Computed properties of TlGaSTe (P3m1)

This crystal was modelled from InGaSTe (P3m1; itself made from GaS by substitution) by replacing In by Tl.

We optimised the atoms and lattice with plane-wave r2SCAN+D3(BJ) in VASP, keeping the symmetry. For comparison we relaxed it with rev-vdW-DF2 (VASP).

Computing times, on virtual CPUs of a shared Intel Xeon server
Method | k-points | One run
r2SCAN+D3(BJ) (VASP) | 11×11×2 | not given
r2SCAN+D3(BJ) (GPAW) | 11×11×2 | 2.3 min on 6 CPUs
rev-vdW-DF2 (VASP) | 11×11×2 | not given
r2SCAN+rVV10 (VASP) | 11×11×2 | not given
HSE06+D3(BJ) (VASP) | 10×10×2 | not given
One run is the wall time to compute the 8-atom cell from scratch, at fixed geometry with those k-points, plus any analysis of its bands, orbitals and charges, which differs between methods. HSE06+D3(BJ) (VASP) takes its exact exchange from every second k-point along each axis.

The formation energy's elemental references include the S8 molecule. The density of states is a broadened average over interpolated bands, and can be 20% or more from the value at the Fermi level itself.

Formation energy (eV/atom): r2SCAN+D3(BJ) gives −0.306, rev-vdW-DF2 gives −0.228
Volume per atom (Å³): r2SCAN+D3(BJ) gives 28.90, rev-vdW-DF2 gives 29.21
Density of states at E_F (states/eV per atom): r2SCAN+D3(BJ) gives 0.08, rev-vdW-DF2 gives 0.14

It has no band gap in r2SCAN+D3(BJ). It has none in HSE06+D3(BJ) either.

The crystal is trigonal, P3m1 (No. 156), with a = 4.001 Å, c = 16.676 Å. Its sites are S 1c (2/3, 1/3, 0.3876), 1c (2/3, 1/3, 0.1062); Ga 1b (1/3, 2/3, 0.3371), 1c (2/3, 1/3, 0.6640); Tl 1c (2/3, 1/3, 0.8200), 1b (1/3, 2/3, 0.1791); Te 1b (1/3, 2/3, 0.9192), 1b (1/3, 2/3, 0.5869).